Relaxed structures: CaMnF6

In CaMnF6, one Ca atom in 4 was replaced by Na or Sb. All runs used one cell of 32 atoms, in which the atoms and the lattice relaxed.

CaMnF6 (Fm-3m), spin-polarized, relaxed in BEEF-vdW (VASP):
{"group": "Fm-3m", "cell": {"a": 8.244}, "sites": [["Ca", "4a", 0, 0, 0], ["F", "24e", 0, 0, 0.2772], ["Mn", "4b", 0, 0, 0.5]]}

Na substituting for Ca in CaMnF6 (Fm-3m), 1 in 4, spin-polarized, relaxed in r2SCAN (VASP):
{"group": "Pm-3m", "cell": {"a": 8.092}, "sites": [["Ca", "3c", 0, 0.5, 0.5], ["F", "6e", 0, 0, 0.2808], ["F", "6f", 0.2768, 0.5, 0.5], ["F", "12h", 0, 0.2228, 0.5], ["Mn", "1b", 0.5, 0.5, 0.5], ["Mn", "3d", 0, 0, 0.5], ["Na", "1a", 0, 0, 0]]}

Na substituting for Ca in CaMnF6 (Fm-3m), 1 in 4, spin-polarized, relaxed in PBEsol (VASP):
{"group": "Pm-3m", "cell": {"a": 8.082}, "sites": [["Ca", "3c", 0, 0.5, 0.5], ["F", "6e", 0, 0, 0.2816], ["F", "6f", 0.2764, 0.5, 0.5], ["F", "12h", 0, 0.2233, 0.5], ["Mn", "1b", 0.5, 0.5, 0.5], ["Mn", "3d", 0, 0, 0.5], ["Na", "1a", 0, 0, 0]]}

Na substituting for Ca in CaMnF6 (Fm-3m), 1 in 4, spin-polarized, relaxed in BEEF-vdW (VASP):
{"group": "Pm-3m", "cell": {"a": 8.236}, "sites": [["Ca", "3c", 0, 0.5, 0.5], ["F", "6e", 0, 0, 0.2817], ["F", "6f", 0.277, 0.5, 0.5], ["F", "12h", 0, 0.2227, 0.5], ["Mn", "1b", 0.5, 0.5, 0.5], ["Mn", "3d", 0, 0, 0.5], ["Na", "1a", 0, 0, 0]]}

Na substituting for Ca in CaMnF6 (Fm-3m), 1 in 4, spin-polarized, relaxed in vdW-DF2 (SIESTA):
{"group": "Pm-3m", "cell": {"a": 8.215}, "sites": [["Ca", "3c", 0, 0.5, 0.5], ["F", "6e", 0, 0, 0.2795], ["F", "6f", 0.2752, 0.5, 0.5], ["F", "12h", 0, 0.2246, 0.5], ["Mn", "1b", 0.5, 0.5, 0.5], ["Mn", "3d", 0, 0, 0.5], ["Na", "1a", 0, 0, 0]]}

Sb substituting for Ca in CaMnF6 (Fm-3m), 1 in 4, spin-polarized, relaxed in r2SCAN (VASP) (doubtful):
{"group": "P4/m", "cell": {"a": 8.099, "c": 8.171}, "sites": [["Ca", "1a", 0, 0, 0], ["Ca", "2f", 0, 0.5, 0.5], ["F", "2g", 0, 0, 0.278], ["F", "2h", 0.5, 0.5, 0.2315], ["F", "4i", 0, 0.5, 0.2236], ["F", "4j", 0.0419, 0.2776, 0], ["F", "4j", 0.274, 0.5618, 0], ["F", "4k", 0.002, 0.7771, 0.5], ["F", "4k", 0.2749, 0.4985, 0.5], ["Mn", "1b", 0, 0, 0.5], ["Mn", "1d", 0.5, 0.5, 0.5], ["Mn", "2e", 0, 0.5, 0], ["Sb", "1c", 0.5, 0.5, 0]]}

Sb substituting for Ca in CaMnF6 (Fm-3m), 1 in 4, spin-polarized, relaxed in PBEsol (VASP) (doubtful: the cell's symmetry or starting geometry may have kept it from a lower structure):
{"group": "P4/m", "cell": {"a": 8.084, "c": 8.155}, "sites": [["Ca", "1a", 0, 0, 0], ["Ca", "2f", 0, 0.5, 0.5], ["F", "2g", 0, 0, 0.2775], ["F", "2h", 0.5, 0.5, 0.234], ["F", "4i", 0, 0.5, 0.2234], ["F", "4j", 0.0397, 0.2775, 0], ["F", "4j", 0.2725, 0.5657, 0], ["F", "4k", 0.0008, 0.7766, 0.5], ["F", "4k", 0.275, 0.4995, 0.5], ["Mn", "1b", 0, 0, 0.5], ["Mn", "1d", 0.5, 0.5, 0.5], ["Mn", "2e", 0, 0.5, 0], ["Sb", "1c", 0.5, 0.5, 0]]}

Sb substituting for Ca in CaMnF6 (Fm-3m), 1 in 4, spin-polarized, relaxed in BEEF-vdW (VASP) (doubtful: this method may have relaxed the cell to another structure than the given one):
{"group": "P4/m", "cell": {"a": 8.137, "c": 8.32}, "sites": [["Ca", "1a", 0, 0, 0], ["Ca", "2f", 0, 0.5, 0.5], ["F", "2g", 0, 0, 0.2784], ["F", "2h", 0.5, 0.5, 0.2304], ["F", "4i", 0, 0.5, 0.2228], ["F", "4j", 0.0501, 0.278, 0], ["F", "4j", 0.2771, 0.579, 0], ["F", "4k", 0.0525, 0.7797, 0.5], ["F", "4k", 0.2773, 0.4512, 0.5], ["Mn", "1b", 0, 0, 0.5], ["Mn", "1d", 0.5, 0.5, 0.5], ["Mn", "2e", 0, 0.5, 0], ["Sb", "1c", 0.5, 0.5, 0]]}

Sb substituting for Ca in CaMnF6 (Fm-3m), 1 in 4, spin-polarized, relaxed in vdW-DF2 (SIESTA):
{"group": "P4/m", "cell": {"a": 8.037, "c": 8.298}, "sites": [["Ca", "1a", 0, 0, 0], ["Ca", "2f", 0, 0.5, 0.5], ["F", "2g", 0, 0, 0.2764], ["F", "2h", 0.5, 0.5, 0.2405], ["F", "4i", 0, 0.5, 0.2248], ["F", "4j", 0.0611, 0.2769, 0], ["F", "4j", 0.2668, 0.589, 0], ["F", "4k", 0.0684, 0.7792, 0.5], ["F", "4k", 0.2776, 0.4342, 0.5], ["Mn", "1b", 0, 0, 0.5], ["Mn", "1d", 0.5, 0.5, 0.5], ["Mn", "2e", 0, 0.5, 0], ["Sb", "1c", 0.5, 0.5, 0]]}
